Tetragonal ZrLiSiAs from first principles

This crystal was modelled from ZrCuSiAs (P4/nmm) by replacing Cu by Li.

How was it computed?
GPAW relaxed the cell in PBEsol, with GPAW's PBE PAW data sets, plane waves to 550 eV, Gaussian smearing of 0.1 eV. A copy was also relaxed with the machine-learned potential SevenNet-l3i5.

Computing times, on virtual CPUs of a shared server
Method | k-points | One run
PBEsol (GPAW) | 11×11×4 | 3.4 min on 2 CPUs
SevenNet-l3i5 | n/a | under 1 s on 1 CPU
One run is the wall time to compute the 8-atom cell from scratch, at fixed geometry with those k-points, plus any analysis of its bands, orbitals and charges, which differs between methods.

The density of states is a broadened average over interpolated bands, and can be 20% or more from the value at the Fermi level itself.

Where are the atoms?
The crystal is tetragonal, P4/nmm (No. 129, origin choice 1), with a = 3.627 Å, c = 9.930 Å. Its sites are Si 2a (0, 0, 0); Li 2b (0, 0, 1/2); As 2c (0, 1/2, 0.319); Zr 2c (1/2, 0, 0.215).

What does the calculation predict?
Method | Formation energy (eV/atom) | Volume per atom (Å³) | Bulk modulus (GPa) | Density of states at E_F (states/eV per atom)
PBEsol | −0.856 | 16.33 | n/a | 0.20
SevenNet-l3i5 | −0.802 | 17.08 | 89 | n/a

It has no band gap in PBEsol.

What is known of its stability?
At 0 K, SevenNet-l3i5 finds no imaginary vibration in a supercell of 32 atoms.